Relaxed structures: Nb2SSeTe2

Biaxial strain was applied to Nb2SSeTe2 in the (0001) plane. Positive strain is tensile. Indices refer to the conventional cell of the ordered crystal (P3m1). The atoms and the rest of the lattice relaxed, so that the only stress is the imposed one.

Nb2SSeTe2 (P3m1), relaxed in r2SCAN+rVV10:
{"group": "P3m1", "cell": {"a": 3.547, "c": 26.756}, "sites": [["Nb", "1a", 0, 0, 0.3841], ["Nb", "1a", 0, 0, 0.8622], ["Nb", "1c", "2/3", "1/3", 0.1374], ["Nb", "1c", "2/3", "1/3", 0.6297], ["S", "1a", 0, 0, 0.1896], ["S", "1c", "2/3", "1/3", 0.4363], ["Se", "1a", 0, 0, 0.6888], ["Se", "1c", "2/3", "1/3", 0.803], ["Te", "1a", 0, 0, 0.0653], ["Te", "1a", 0, 0, 0.5581], ["Te", "1c", "2/3", "1/3", 0.3118], ["Te", "1c", "2/3", "1/3", 0.9336]]}

Nb2SSeTe2 (P3m1), -0.5% biaxial strain in the (0001) plane, relaxed in r2SCAN+rVV10:
{"group": "P3m1", "cell": {"a": 3.53, "c": 26.808}, "sites": [["Nb", "1a", 0, 0, 0.3839], ["Nb", "1a", 0, 0, 0.8623], ["Nb", "1c", "2/3", "1/3", 0.1375], ["Nb", "1c", "2/3", "1/3", 0.6296], ["S", "1a", 0, 0, 0.1899], ["S", "1c", "2/3", "1/3", 0.4364], ["Se", "1a", 0, 0, 0.6888], ["Se", "1c", "2/3", "1/3", 0.803], ["Te", "1a", 0, 0, 0.0653], ["Te", "1a", 0, 0, 0.5579], ["Te", "1c", "2/3", "1/3", 0.3116], ["Te", "1c", "2/3", "1/3", 0.9338]]}

Nb2SSeTe2 (P3m1), -0.5% biaxial strain in the (0001) plane, relaxed in rVV10:
{"group": "P3m1", "cell": {"a": 3.573, "c": 26.873}, "sites": [["Nb", "1a", 0, 0, 0.3842], ["Nb", "1a", 0, 0, 0.8624], ["Nb", "1c", "2/3", "1/3", 0.138], ["Nb", "1c", "2/3", "1/3", 0.6293], ["S", "1a", 0, 0, 0.1908], ["S", "1c", "2/3", "1/3", 0.437], ["Se", "1a", 0, 0, 0.6895], ["Se", "1c", "2/3", "1/3", 0.8021], ["Te", "1a", 0, 0, 0.0646], ["Te", "1a", 0, 0, 0.5565], ["Te", "1c", "2/3", "1/3", 0.3107], ["Te", "1c", "2/3", "1/3", 0.935]]}

Nb2SSeTe2 (P3m1), +0.5% biaxial strain in the (0001) plane, relaxed in r2SCAN+rVV10:
{"group": "P3m1", "cell": {"a": 3.566, "c": 26.699}, "sites": [["Nb", "1a", 0, 0, 0.3841], ["Nb", "1a", 0, 0, 0.8621], ["Nb", "1c", "2/3", "1/3", 0.1374], ["Nb", "1c", "2/3", "1/3", 0.6299], ["S", "1a", 0, 0, 0.1894], ["S", "1c", "2/3", "1/3", 0.4362], ["Se", "1a", 0, 0, 0.6888], ["Se", "1c", "2/3", "1/3", 0.8031], ["Te", "1a", 0, 0, 0.0653], ["Te", "1a", 0, 0, 0.5584], ["Te", "1c", "2/3", "1/3", 0.3119], ["Te", "1c", "2/3", "1/3", 0.9335]]}

Nb2SSeTe2 (P3m1), +0.5% biaxial strain in the (0001) plane, relaxed in rVV10:
{"group": "P3m1", "cell": {"a": 3.609, "c": 26.744}, "sites": [["Nb", "1a", 0, 0, 0.3844], ["Nb", "1a", 0, 0, 0.8621], ["Nb", "1c", "2/3", "1/3", 0.1379], ["Nb", "1c", "2/3", "1/3", 0.6297], ["S", "1a", 0, 0, 0.1903], ["S", "1c", "2/3", "1/3", 0.4368], ["Se", "1a", 0, 0, 0.6895], ["Se", "1c", "2/3", "1/3", 0.8022], ["Te", "1a", 0, 0, 0.0645], ["Te", "1a", 0, 0, 0.5569], ["Te", "1c", "2/3", "1/3", 0.3109], ["Te", "1c", "2/3", "1/3", 0.9347]]}

Nb2SSeTe2 (P3m1), +1% biaxial strain in the (0001) plane, relaxed in r2SCAN+rVV10:
{"group": "P3m1", "cell": {"a": 3.583, "c": 26.641}, "sites": [["Nb", "1a", 0, 0, 0.3842], ["Nb", "1a", 0, 0, 0.862], ["Nb", "1c", "2/3", "1/3", 0.1374], ["Nb", "1c", "2/3", "1/3", 0.63], ["S", "1a", 0, 0, 0.1892], ["S", "1c", "2/3", "1/3", 0.4361], ["Se", "1a", 0, 0, 0.6888], ["Se", "1c", "2/3", "1/3", 0.8032], ["Te", "1a", 0, 0, 0.0653], ["Te", "1a", 0, 0, 0.5585], ["Te", "1c", "2/3", "1/3", 0.312], ["Te", "1c", "2/3", "1/3", 0.9334]]}

Nb2SSeTe2 (P3m1), +1% biaxial strain in the (0001) plane, relaxed in rVV10:
{"group": "P3m1", "cell": {"a": 3.627, "c": 26.673}, "sites": [["Nb", "1a", 0, 0, 0.3845], ["Nb", "1a", 0, 0, 0.862], ["Nb", "1c", "2/3", "1/3", 0.1379], ["Nb", "1c", "2/3", "1/3", 0.6299], ["S", "1a", 0, 0, 0.1901], ["S", "1c", "2/3", "1/3", 0.4367], ["Se", "1a", 0, 0, 0.6896], ["Se", "1c", "2/3", "1/3", 0.8022], ["Te", "1a", 0, 0, 0.0645], ["Te", "1a", 0, 0, 0.5571], ["Te", "1c", "2/3", "1/3", 0.311], ["Te", "1c", "2/3", "1/3", 0.9346]]}

Nb2SSeTe2 (P3m1), +1% biaxial strain in the (0001) plane, other dimensions held, relaxed in r2SCAN+rVV10:
{"group": "P3m1", "cell": {"a": 3.583, "c": 26.759}, "sites": [["Nb", "1a", 0, 0, 0.3842], ["Nb", "1a", 0, 0, 0.862], ["Nb", "1c", "2/3", "1/3", 0.1373], ["Nb", "1c", "2/3", "1/3", 0.6301], ["S", "1a", 0, 0, 0.189], ["S", "1c", "2/3", "1/3", 0.4358], ["Se", "1a", 0, 0, 0.6886], ["Se", "1c", "2/3", "1/3", 0.8034], ["Te", "1a", 0, 0, 0.0655], ["Te", "1a", 0, 0, 0.5588], ["Te", "1c", "2/3", "1/3", 0.3123], ["Te", "1c", "2/3", "1/3", 0.9331]]}

Nb2SSeTe2 (P3m1), +1% biaxial strain in the (0001) plane, other dimensions held, relaxed in rVV10:
{"group": "P3m1", "cell": {"a": 3.627, "c": 26.81}, "sites": [["Nb", "1a", 0, 0, 0.3845], ["Nb", "1a", 0, 0, 0.862], ["Nb", "1c", "2/3", "1/3", 0.1379], ["Nb", "1c", "2/3", "1/3", 0.6298], ["S", "1a", 0, 0, 0.1899], ["S", "1c", "2/3", "1/3", 0.4365], ["Se", "1a", 0, 0, 0.6893], ["Se", "1c", "2/3", "1/3", 0.8025], ["Te", "1a", 0, 0, 0.0648], ["Te", "1a", 0, 0, 0.5574], ["Te", "1c", "2/3", "1/3", 0.3113], ["Te", "1c", "2/3", "1/3", 0.9342]]}
